Relaxed structures from a DFT study of interstitial Ru in ZrO2 (P42/nmc)

They can include metastable forms and reference structures, such as a clean host or a free molecule. Learned potentials proposed many of the starting structures, and made any amorphous part.

A periodic cell (O40RuZr20, charge +1, atomic moments summing to 1 μB), relaxed in r2SCAN:
61
Lattice="3.6008 7.2017 -5.2272 3.6008 7.2017 5.2272 7.2017 -3.6008 -5.2272" pbc="T T T"
O 9.824 2.648 -8.006
O 8.077 4.522 -7.584
Zr 6.295 4.516 -6.51
Zr 9.852 4.458 -6.527
O 6.341 6.418 -5.625
O 6.289 2.691 -5.438
O 9.901 2.676 -5.436
O 9.974 6.197 -5.43
O 13.433 9.83 -5.432
O 8.129 0.882 -4.97
O 4.55 4.526 -4.982
O 8.06 4.481 -4.972
O 11.645 8.089 -4.966
O 8.496 8.078 -4.876
Ru 6.293 8.083 -4.38
Zr 4.57 2.703 -3.952
Zr 11.691 6.284 -3.962
Zr 7.945 -0.88 -3.867
Zr 8.094 2.682 -3.921
Zr 8.239 6.243 -3.869
Zr 4.341 6.262 -3.856
Zr 8.24 9.909 -3.862
Zr 11.691 9.886 -3.92
O 2.721 2.697 -2.984
O 6.292 6.452 -3.047
O 6.29 9.711 -3.043
O 6.232 -0.904 -2.785
O 6.334 2.688 -2.826
O 9.853 2.683 -2.823
O 9.952 6.269 -2.786
O 9.957 9.915 -2.781
O 8.121 0.806 -2.362
O 4.57 0.919 -2.402
O 4.506 4.525 -2.361
O 8.066 4.562 -2.362
O 11.71 8.043 -2.353
O 8.079 11.647 -2.362
O 4.428 8.065 -2.275
O 8.155 8.097 -2.277
Zr 2.694 0.883 -1.688
Zr 6.322 0.848 -1.255
Zr 6.295 4.436 -1.297
Zr 2.688 4.453 -1.281
Zr 9.866 4.519 -1.258
Zr 6.292 8.086 -1.277
Zr 9.931 8.11 -1.301
Zr 6.29 11.738 -1.295
O 2.661 2.55 -0.394
O 6.323 6.236 -0.359
O 6.268 9.937 -0.358
O 6.355 2.74 -0.209
O 9.815 6.371 -0.202
O 4.439 4.445 0.246
O 8.142 4.48 0.26
O 4.602 8.05 0.291
O 7.987 8.121 0.289
O 0.49 0.889 0.352
Zr 4.415 6.266 1.277
Zr 8.095 6.285 1.261
O 6.265 6.271 2.242
O 4.419 8.053 2.828

A periodic cell (O40RuZr20), relaxed in r2SCAN:
61
Lattice="3.6008 7.2017 -5.2272 3.6008 7.2017 5.2272 7.2017 -3.6008 -5.2272" pbc="T T T"
O 9.842 2.647 -8.071
O 8.112 4.528 -7.531
Zr 9.875 4.545 -6.501
Zr 6.394 4.513 -5.931
O 9.872 2.732 -5.471
O 9.863 6.31 -5.457
O 13.5 9.837 -5.471
O 6.331 2.563 -5.39
O 6.323 6.454 -5.396
O 4.526 4.495 -4.992
O 8.184 8.136 -4.974
O 11.649 8.079 -4.994
O 8.202 0.867 -4.947
O 8.139 4.51 -4.818
Zr 7.955 9.931 -4.003
Zr 11.664 9.861 -3.95
Zr 8.039 -0.926 -3.923
Zr 8.092 2.601 -3.86
Zr 4.445 2.65 -3.888
Zr 4.393 6.347 -3.893
Zr 11.645 6.302 -3.904
Zr 8.066 6.402 -3.823
O 9.798 9.665 -2.954
Ru 9.8 11.722 -3.015
O 2.651 2.711 -2.877
O 6.284 2.748 -2.873
O 6.198 6.313 -2.878
O 6.207 9.764 -2.862
O 6.285 -0.825 -2.828
O 9.822 2.883 -2.837
O 9.878 6.332 -2.844
O 8.094 0.948 -2.364
O 4.49 1.004 -2.351
O 4.436 4.481 -2.437
O 4.402 8.058 -2.37
O 11.662 8.082 -2.351
O 8.032 4.652 -2.254
O 8.023 7.996 -2.327
Zr 2.638 0.941 -1.369
Zr 6.195 4.523 -1.369
Zr 9.85 8.067 -1.35
Zr 6.26 0.925 -1.259
Zr 2.662 4.52 -1.324
Zr 9.833 4.499 -1.281
Zr 6.229 8.086 -1.29
Zr 6.247 11.679 -1.303
O 2.681 2.67 -0.263
O 6.35 2.767 -0.292
O 6.258 6.27 -0.276
O 6.298 9.924 -0.256
O 9.883 6.365 -0.224
O 4.389 4.512 0.097
O 0.788 0.909 0.25
O 4.485 8.142 0.219
O 8.002 8.106 0.237
O 8.296 4.498 0.318
Zr 4.378 6.33 1.247
Zr 8.118 6.323 1.275
O 6.253 6.574 2.262
O 4.203 4.531 2.606
O 4.444 8.188 2.874

A periodic cell (O40RuZr20, charge +5, atomic moments summing to 1 μB), relaxed in r2SCAN:
61
Lattice="3.6008 7.2017 -5.2272 3.6008 7.2017 5.2272 7.2017 -3.6008 -5.2272" pbc="T T T"
O 9.797 2.71 -8.01
O 8.028 4.599 -7.621
Zr 9.821 4.516 -6.589
Zr 6.252 4.392 -6.482
O 6.256 6.273 -5.648
O 6.125 2.65 -5.392
O 9.856 6.251 -5.384
O 13.455 9.872 -5.438
O 9.917 2.762 -5.349
O 8.049 0.985 -5.077
O 7.993 4.428 -5.052
O 4.452 4.573 -5.059
O 11.772 7.973 -5.066
O 7.944 8.104 -4.962
O 4.665 0.902 -4.215
Zr 8.059 -0.814 -4.018
Zr 8.003 6.236 -4.034
Zr 4.345 6.379 -3.996
Zr 11.698 9.765 -3.982
Zr 8.207 9.894 -3.964
Zr 8.031 2.703 -3.885
Zr 4.614 2.986 -3.843
Zr 11.422 6.318 -3.832
O 6.206 6.314 -3.032
O 6.288 9.926 -3.042
O 6.312 -0.909 -2.784
O 9.75 6.346 -2.784
O 9.978 9.887 -2.797
O 9.767 2.62 -2.738
O 6.32 2.754 -2.731
O 4.365 8.091 -2.512
O 8.089 0.841 -2.44
O 4.429 4.487 -2.399
O 8.049 4.547 -2.438
O 11.735 7.955 -2.447
O 8.165 8.208 -2.422
O 8.118 11.749 -2.44
O 4.504 0.933 -2.028
Zr 6.265 8.111 -1.843
Zr 9.965 8.092 -1.37
Zr 6.406 0.84 -1.297
Zr 2.541 0.921 -1.281
Zr 6.303 4.464 -1.294
Zr 9.793 4.498 -1.309
Zr 6.299 11.658 -1.329
Zr 2.693 4.628 -1.234
O 6.663 6.501 -0.467
O 2.602 2.783 -0.413
O 6.594 9.701 -0.444
O 6.291 2.622 -0.185
O 9.793 6.324 -0.197
O 0.842 0.941 0.171
O 8.039 4.371 0.174
O 4.586 4.567 0.18
O 4.536 8.083 0.242
Ru 6.406 8.091 0.741
Zr 8.23 6.015 1.334
Zr 4.25 6.199 1.41
O 6.271 6.601 2.065
O 6.262 9.575 2.077
O 4.319 8.086 2.815

A periodic cell (O96RuZr48, charge +2), relaxed in r2SCAN:
145
Lattice="0 -7.2017 10.4544 7.2017 -10.8025 0 7.2017 10.8025 0" pbc="T T T"
O 4.47 -6.286 0.254
O 8.121 -6.314 0.261
O 4.488 -2.694 0.251
O 8.138 -2.717 0.286
O 11.668 -2.719 0.287
O 8.111 0.9 0.255
O 11.694 0.9 0.254
O 4.481 4.489 0.264
O 8.134 4.521 0.256
O 8.128 8.118 0.255
O 7.865 -9.907 0.417
O 4.747 0.901 0.423
Ru 2.705 0.894 0.766
Zr 4.502 -4.511 1.3
Zr 8.109 -4.497 1.311
Zr 11.697 -4.498 1.316
Zr 8.146 -0.905 1.293
Zr 11.653 -0.904 1.29
Zr 8.145 2.713 1.283
Zr 11.662 2.711 1.287
Zr 8.099 6.299 1.302
Zr 7.939 -8.021 1.363
Zr 0.728 -0.98 1.373
Zr 4.669 -0.989 1.359
Zr 4.667 2.779 1.373
O 2.704 -0.722 2.132
O 2.697 2.499 2.138
O 2.699 -4.424 2.321
O 9.902 2.737 2.333
O 6.213 -8.075 2.404
O 9.903 -4.579 2.364
O 6.307 -4.508 2.359
O 6.396 -0.931 2.409
O 9.902 -0.934 2.369
O 13.401 -0.94 2.41
O 6.397 2.738 2.406
O 6.295 6.297 2.362
O 8.11 -6.395 2.895
O 4.487 -6.251 2.854
O 8.122 -2.755 2.889
O 11.677 -2.762 2.892
O 0.896 -2.623 2.88
O 4.505 -2.62 2.877
O 8.129 0.9 2.86
O 11.677 0.902 2.859
O 4.492 4.412 2.897
O 8.119 4.561 2.856
O 8.042 -9.928 2.978
O 4.562 0.9 2.981
Zr 2.702 -6.32 3.909
Zr 6.269 -6.299 3.928
Zr 2.701 -2.77 3.938
Zr 6.327 -2.691 3.944
Zr 9.899 -2.677 3.93
Zr 13.471 -2.691 3.945
Zr 2.701 0.896 3.945
Zr 9.903 0.898 3.92
Zr 6.337 4.502 3.929
Zr 6.259 -9.914 3.951
Zr 9.901 -6.221 3.976
Zr 6.345 0.89 3.952
O 9.902 -8.079 4.891
O 2.692 -4.514 4.919
O 2.701 -0.925 4.896
O 9.914 2.688 4.902
O 6.315 -11.703 4.996
O 6.309 -8.1 4.991
O 6.291 -4.502 4.977
O 9.9 -4.466 4.999
O 13.511 -4.503 4.977
O 6.288 -0.9 4.994
O 9.904 -0.9 4.984
O 6.296 2.703 4.995
O 4.518 -9.915 5.483
O 8.142 -9.901 5.546
O 4.513 -6.309 5.458
O 8.116 -6.278 5.503
O 11.684 -6.278 5.504
O 0.899 -2.706 5.479
O 4.5 -2.707 5.48
O 8.082 -2.689 5.498
O 11.723 -2.692 5.498
O 4.46 0.899 5.547
O 8.091 0.89 5.484
O 8.09 4.494 5.458
Zr 8.103 -11.706 6.534
Zr 4.575 -8.12 6.495
Zr 8.114 -8.096 6.532
Zr 11.688 -8.096 6.528
Zr 0.828 -4.488 6.494
Zr 4.571 -4.493 6.497
Zr 4.499 -0.904 6.534
Zr 8.028 2.686 6.499
Zr 8.114 -4.484 6.552
Zr 11.693 -4.488 6.554
Zr 8.101 -0.899 6.552
Zr 11.705 -0.901 6.552
O 2.704 -8.076 7.433
O 2.698 -4.527 7.441
O 9.902 -11.759 7.57
O 6.307 -11.703 7.596
O 6.342 -8.131 7.601
O 9.903 -8.1 7.569
O 6.334 -4.461 7.595
O 9.902 -4.487 7.597
O 13.47 -4.468 7.598
O 6.297 -0.9 7.593
O 9.903 -0.847 7.594
O 6.26 2.665 7.6
O 0.791 -6.31 8.04
O 4.61 -6.301 8.04
O 8.104 -13.543 8.106
O 4.503 -9.869 8.1
O 8.116 -9.936 8.132
O 8.109 -6.292 8.109
O 11.695 -6.294 8.11
O 4.501 -2.738 8.106
O 8.115 -2.66 8.104
O 11.691 -2.664 8.104
O 4.486 0.863 8.133
O 8.099 0.933 8.102
Zr 2.701 -6.304 8.69
Zr 6.299 -13.492 9.132
Zr 2.7 -9.888 9.141
Zr 6.309 -9.916 9.134
Zr 9.902 -6.299 9.146
Zr 2.702 -2.72 9.139
Zr 6.308 -2.685 9.132
Zr 6.29 0.887 9.134
Zr 9.902 -9.931 9.16
Zr 6.358 -6.302 9.177
Zr 13.446 -6.306 9.176
Zr 9.902 -2.675 9.157
O 2.726 -7.947 10.019
O 2.695 -4.66 10.028
O 6.266 -15.279 10.212
O 6.307 -11.705 10.205
O 9.904 -11.736 10.182
O 6.345 -8.13 10.217
O 9.904 -8.104 10.192
O 13.458 -8.133 10.222
O 6.342 -4.47 10.214
O 9.901 -4.499 10.188
O 6.302 -0.899 10.204
O 9.9 -0.871 10.178

A periodic cell (O96RuZr48, charge +4), relaxed in r2SCAN:
145
Lattice="0 -7.2017 10.4544 7.2017 -10.8025 0 7.2017 10.8025 0" pbc="T T T"
O 8.123 -6.234 0.23
O 4.47 -2.761 0.231
O 8.071 -2.661 0.247
O 11.729 -2.663 0.246
O 8.073 0.902 0.234
O 11.728 0.901 0.235
O 4.472 4.564 0.231
O 8.125 8.037 0.23
O 4.528 -6.336 0.253
O 0.968 0.9 0.303
O 4.416 0.901 0.294
O 8.071 4.465 0.253
Zr 7.947 -7.929 1.303
Zr 4.498 -4.566 1.311
Zr 8.101 -4.429 1.308
Zr 11.701 -4.431 1.307
Zr 0.749 -1.072 1.302
Zr 4.649 -1.067 1.303
Zr 8.136 -0.881 1.305
Zr 11.666 -0.882 1.304
Ru 2.695 0.904 1.307
Zr 8.136 2.682 1.31
Zr 11.666 2.683 1.309
Zr 4.651 2.87 1.306
Zr 8.102 6.235 1.312
O 9.899 -8.17 2.317
O 2.699 -0.823 2.322
O 6.249 -8.108 2.383
O 2.699 -4.477 2.371
O 6.299 -4.499 2.358
O 9.9 -4.521 2.366
O 6.349 -0.889 2.38
O 9.901 -0.903 2.367
O 13.451 -0.891 2.38
O 6.351 2.695 2.383
O 9.901 2.703 2.371
O 6.3 6.301 2.357
O 8.2 -9.9 2.783
O 4.399 0.905 2.776
O 8.106 -6.354 2.86
O 4.489 -6.286 2.871
O 8.108 -2.711 2.868
O 11.693 -2.713 2.867
O 0.906 -2.643 2.864
O 4.491 -2.642 2.862
O 8.111 0.9 2.869
O 11.691 0.9 2.869
O 4.493 4.446 2.861
O 8.111 4.515 2.872
Zr 6.289 -9.905 3.914
Zr 2.7 -6.326 3.935
Zr 6.285 -6.296 3.944
Zr 6.312 -2.702 3.942
Zr 9.901 -2.67 3.919
Zr 13.489 -2.701 3.943
Zr 6.312 0.898 3.916
Zr 9.902 0.904 3.932
Zr 6.315 4.508 3.944
Zr 9.9 -6.227 3.959
Zr 2.699 -2.776 3.968
Zr 2.699 0.893 4.123
O 6.345 -11.694 4.965
O 6.338 -8.112 4.968
O 9.902 -8.055 4.987
O 2.7 -4.531 4.993
O 6.295 -4.498 4.978
O 9.901 -4.463 4.982
O 13.508 -4.498 4.978
O 2.7 -0.953 5.003
O 6.256 -0.891 4.965
O 9.902 -0.884 4.988
O 6.263 2.692 4.968
O 9.902 2.683 4.989
O 4.553 -9.904 5.462
O 8.147 -9.906 5.471
O 4.522 -6.316 5.478
O 8.109 -6.272 5.479
O 11.694 -6.272 5.48
O 0.902 -2.725 5.483
O 4.497 -2.725 5.483
O 8.079 -2.678 5.477
O 11.723 -2.678 5.477
O 4.456 0.896 5.468
O 8.048 0.899 5.462
O 8.079 4.486 5.48
Zr 8.101 -11.73 6.541
Zr 4.524 -8.116 6.529
Zr 8.108 -8.081 6.523
Zr 11.696 -8.08 6.523
Zr 0.871 -4.511 6.539
Zr 4.528 -4.511 6.538
Zr 8.107 -4.473 6.531
Zr 11.697 -4.474 6.532
Zr 4.5 -0.927 6.54
Zr 8.105 -0.89 6.537
Zr 11.698 -0.89 6.537
Zr 8.078 2.687 6.531
O 6.298 -11.706 7.584
O 9.901 -11.747 7.608
O 2.701 -8.066 7.599
O 6.322 -8.1 7.583
O 9.902 -8.102 7.587
O 2.7 -4.536 7.603
O 6.323 -4.496 7.593
O 9.902 -4.5 7.589
O 13.48 -4.496 7.593
O 6.304 -0.904 7.583
O 9.901 -0.845 7.601
O 6.28 2.703 7.583
O 8.104 -13.522 8.096
O 4.495 -9.875 8.093
O 8.107 -9.918 8.084
O 0.856 -6.301 8.073
O 4.546 -6.301 8.07
O 8.113 -6.307 8.082
O 11.692 -6.307 8.083
O 4.496 -2.719 8.097
O 8.114 -2.683 8.092
O 11.689 -2.682 8.092
O 4.494 0.884 8.082
O 8.105 0.929 8.093
Zr 2.703 -6.3 8.948
Zr 6.293 -13.483 9.127
Zr 6.31 -9.918 9.119
Zr 9.902 -9.885 9.123
Zr 6.356 -6.3 9.106
Zr 9.903 -6.301 9.137
Zr 13.45 -6.301 9.108
Zr 6.307 -2.683 9.126
Zr 9.901 -2.72 9.139
Zr 6.29 0.883 9.119
Zr 2.699 -9.944 9.153
Zr 2.699 -2.658 9.153
O 6.373 -15.311 10.207
O 6.298 -11.699 10.188
O 9.9 -11.661 10.198
O 6.223 -8.09 10.203
O 9.901 -8.088 10.209
O 13.575 -8.094 10.203
O 6.225 -4.511 10.207
O 9.902 -4.514 10.213
O 6.297 -0.9 10.187
O 9.9 -0.941 10.198
O 2.693 -8.003 10.295
O 2.692 -4.599 10.293

A periodic cell (O96RuZr48), relaxed in r2SCAN:
145
Lattice="0 -7.2017 10.4544 7.2017 -10.8025 0 7.2017 10.8025 0" pbc="T T T"
O 7.792 -9.917 0.148
O 8.069 -6.3 0.243
O 4.476 -2.814 0.195
O 8.083 8.074 0.216
O 4.447 -6.308 0.282
O 8.044 -2.684 0.328
O 11.616 -2.717 0.337
O 8.043 0.897 0.278
O 11.672 0.89 0.274
O 4.445 4.52 0.273
O 8.05 4.48 0.276
O 4.425 0.884 0.538
Zr 8.065 -8.127 1.201
Zr 4.567 -1.085 1.243
Zr 0.839 -0.91 1.222
Zr 4.533 -4.557 1.332
Zr 8.098 -4.517 1.312
Zr 11.7 -4.501 1.335
Zr 11.714 -0.908 1.33
Zr 8.171 2.699 1.314
Zr 11.751 2.681 1.313
Zr 8.11 6.297 1.318
Zr 8.106 -0.895 1.359
Zr 4.621 2.792 1.399
Ru 2.754 0.809 1.91
O 9.861 -7.924 2.228
O 2.686 -1.228 2.175
O 2.742 -4.465 2.331
O 9.94 2.718 2.349
O 6.336 -8.154 2.355
O 6.312 -4.493 2.359
O 9.894 -4.472 2.378
O 9.907 -0.892 2.379
O 13.502 -0.888 2.376
O 6.264 -0.783 2.387
O 6.423 2.834 2.382
O 6.29 6.281 2.352
O 4.545 -6.306 2.897
O 8.095 -6.234 2.905
O 0.873 -2.784 2.886
O 4.561 -2.698 2.883
O 11.709 -2.687 2.915
O 8.09 -2.632 2.921
O 8.146 0.932 2.876
O 11.735 0.9 2.886
O 4.516 4.523 2.916
O 8.168 4.588 2.887
O 8.228 -9.975 2.976
O 4.58 1.36 3.222
Zr 6.353 -9.902 3.915
Zr 2.736 -6.294 3.925
Zr 9.9 -6.228 3.909
Zr 2.701 -2.724 3.884
Zr 9.908 -2.666 3.934
Zr 13.518 -2.686 3.932
Zr 9.946 0.915 3.924
Zr 6.356 4.527 3.939
Zr 6.337 -6.282 3.967
Zr 6.306 -2.666 3.973
Zr 6.384 0.942 3.971
Zr 2.789 0.972 4.352
O 2.745 -4.499 4.94
O 9.934 2.71 4.944
O 6.342 -11.688 4.983
O 6.351 -8.114 4.964
O 6.309 -4.472 4.977
O 9.89 -4.474 4.981
O 13.536 -4.471 4.971
O 2.754 -0.954 4.992
O 6.288 -0.858 5.01
O 9.922 -0.876 4.98
O 6.343 2.742 5.03
O 9.885 -7.942 5.088
O 4.535 -9.898 5.472
O 4.544 -6.304 5.538
O 8.042 -6.258 5.536
O 11.755 -6.249 5.51
O 0.922 -2.694 5.485
O 4.547 -2.704 5.522
O 8.102 -2.666 5.519
O 11.706 -2.682 5.513
O 8.124 0.918 5.491
O 8.131 4.519 5.471
O 8.145 -9.886 5.607
O 4.467 0.929 5.712
Zr 4.501 -8.119 6.537
Zr 0.89 -4.494 6.522
Zr 11.691 -0.879 6.534
Zr 8.08 2.733 6.533
Zr 8.089 -11.734 6.57
Zr 8.093 -8.043 6.593
Zr 11.7 -7.994 6.602
Zr 4.506 -4.494 6.551
Zr 8.094 -4.454 6.555
Zr 11.69 -4.467 6.552
Zr 4.503 -0.938 6.615
Zr 8.09 -0.865 6.551
O 2.701 -8.101 7.518
O 2.694 -4.504 7.528
O 6.287 -11.701 7.59
O 9.882 -11.73 7.607
O 6.289 -8.085 7.597
O 9.898 -8.132 7.648
O 6.305 -4.519 7.609
O 9.889 -4.49 7.587
O 13.491 -4.532 7.579
O 6.314 -0.934 7.619
O 9.894 -0.899 7.577
O 6.29 2.729 7.622
O 8.073 -13.513 8.091
O 4.492 -9.908 8.076
O 0.889 -6.314 8.055
O 8.1 -6.322 8.134
O 11.644 -6.305 8.111
O 4.493 -2.709 8.133
O 8.087 -2.717 8.13
O 11.689 -2.702 8.118
O 8.077 0.903 8.078
O 8.085 -9.914 8.175
O 4.492 -6.295 8.21
O 4.491 0.837 8.226
Zr 6.287 -13.499 9.144
Zr 2.673 -9.948 9.124
Zr 6.286 -9.937 9.142
Zr 2.658 -6.314 9.116
Zr 13.487 -6.323 9.126
Zr 9.892 -9.901 9.202
Zr 6.324 -6.306 9.165
Zr 9.894 -6.326 9.193
Zr 2.675 -2.698 9.16
Zr 6.294 -2.709 9.181
Zr 9.886 -2.721 9.157
Zr 6.301 0.866 9.169
O 2.689 -8.126 10.081
O 2.592 -4.526 10.097
O 6.201 -15.268 10.172
O 6.306 -11.726 10.199
O 9.831 -11.712 10.215
O 13.398 -8.163 10.201
O 6.213 -8.121 10.192
O 9.85 -8.1 10.246
O 6.207 -4.524 10.222
O 9.865 -4.516 10.199
O 6.266 -0.913 10.22
O 9.823 -0.933 10.175

A periodic cell (O96RuZr48, charge +1, atomic moments summing to 1 μB), relaxed in r2SCAN:
145
Lattice="0 -7.2017 10.4544 7.2017 -10.8025 0 7.2017 10.8025 0" pbc="T T T"
O 8.079 -6.234 0.212
O 4.479 -2.778 0.201
O 8.058 0.894 0.249
O 4.476 4.539 0.233
O 8.093 8.029 0.208
O 4.501 -6.326 0.26
O 8.06 -2.667 0.296
O 11.699 -2.698 0.31
O 0.773 0.886 0.29
O 11.731 0.893 0.263
O 8.066 4.456 0.256
O 4.373 0.899 0.454
Zr 8.026 -7.998 1.214
Zr 4.569 -1.054 1.246
Zr 0.817 -1.019 1.231
Zr 4.515 -4.552 1.304
Zr 8.098 -4.465 1.315
Zr 11.703 -4.48 1.319
Zr 8.113 -0.886 1.335
Zr 11.706 -0.899 1.323
Zr 8.136 2.68 1.311
Zr 11.722 2.683 1.31
Zr 4.6 2.817 1.314
Zr 8.096 6.252 1.306
Ru 2.698 0.894 1.842
O 9.882 -7.861 2.19
O 2.693 -1.148 2.194
O 2.713 -4.498 2.326
O 6.3 -4.491 2.342
O 9.92 2.688 2.34
O 6.299 6.283 2.347
O 6.314 -8.14 2.357
O 9.901 -4.493 2.368
O 6.291 -0.857 2.362
O 9.909 -0.893 2.366
O 13.51 -0.883 2.367
O 6.353 2.728 2.372
O 4.518 -6.312 2.875
O 8.076 -6.263 2.87
O 0.875 -2.748 2.856
O 4.531 -2.713 2.862
O 8.102 -2.676 2.893
O 11.709 -2.695 2.897
O 8.12 0.899 2.87
O 11.725 0.894 2.879
O 4.523 4.509 2.893
O 8.129 4.514 2.873
O 8.23 -9.924 2.997
O 4.48 1.041 3.099
Zr 6.333 -9.908 3.917
Zr 2.717 -6.317 3.913
Zr 6.314 -6.299 3.944
Zr 9.894 -6.248 3.897
Zr 2.697 -2.753 3.878
Zr 6.3 -2.696 3.942
Zr 9.908 -2.686 3.925
Zr 13.512 -2.707 3.934
Zr 6.338 0.903 3.938
Zr 9.928 0.897 3.915
Zr 6.326 4.499 3.94
Zr 2.741 0.91 4.334
O 2.719 -4.52 4.926
O 9.921 2.691 4.937
O 6.343 -11.7 4.97
O 6.346 -8.117 4.962
O 9.893 -7.997 5.031
O 6.31 -4.495 4.959
O 9.899 -4.483 4.968
O 13.514 -4.502 4.963
O 2.716 -0.997 5.01
O 6.276 -0.888 4.983
O 9.92 -0.892 4.971
O 6.29 2.695 4.992
O 4.538 -9.906 5.461
O 4.529 -6.315 5.507
O 8.069 -6.274 5.497
O 11.734 -6.276 5.502
O 0.892 -2.728 5.471
O 4.537 -2.727 5.483
O 8.099 -2.684 5.494
O 11.719 -2.695 5.494
O 8.104 0.899 5.47
O 8.104 4.488 5.478
O 8.137 -9.907 5.609
O 4.458 0.901 5.666
Zr 4.508 -8.123 6.524
Zr 0.893 -4.517 6.523
Zr 4.514 -4.512 6.53
Zr 8.112 -4.475 6.53
Zr 11.713 -4.487 6.538
Zr 8.105 -0.886 6.531
Zr 11.7 -0.893 6.521
Zr 8.097 2.694 6.527
Zr 8.095 -11.765 6.564
Zr 8.102 -8.053 6.57
Zr 11.726 -8.035 6.593
Zr 4.513 -0.966 6.582
O 2.705 -8.092 7.514
O 2.704 -4.518 7.509
O 6.292 -11.71 7.583
O 9.9 -11.711 7.602
O 6.301 -8.085 7.583
O 9.909 -8.107 7.618
O 6.316 -4.517 7.581
O 9.909 -4.519 7.575
O 13.503 -4.512 7.579
O 6.317 -0.929 7.597
O 9.903 -0.904 7.562
O 6.316 2.71 7.605
O 8.095 -13.503 8.074
O 4.5 -9.902 8.063
O 0.897 -6.305 8.097
O 8.117 -6.318 8.104
O 11.708 -6.319 8.118
O 4.502 -2.708 8.093
O 8.107 -2.72 8.105
O 11.694 -2.704 8.099
O 8.097 0.891 8.066
O 8.096 -9.906 8.162
O 4.51 -6.295 8.163
O 4.506 0.877 8.189
Zr 6.293 -13.482 9.124
Zr 2.694 -9.948 9.113
Zr 6.293 -9.917 9.13
Zr 2.692 -6.304 9.108
Zr 6.342 -6.306 9.123
Zr 2.691 -2.669 9.139
Zr 6.304 -2.709 9.142
Zr 9.902 -2.729 9.141
Zr 6.308 0.86 9.144
Zr 9.902 -9.894 9.171
Zr 9.922 -6.319 9.156
Zr 13.524 -6.315 9.164
O 2.672 -8.136 10.08
O 2.615 -4.486 10.077
O 6.304 -15.276 10.178
O 6.29 -11.701 10.183
O 9.882 -11.682 10.214
O 6.213 -8.099 10.186
O 9.9 -8.091 10.229
O 13.501 -8.148 10.196
O 6.216 -4.523 10.197
O 9.898 -4.524 10.197
O 6.289 -0.925 10.197
O 9.877 -0.945 10.171
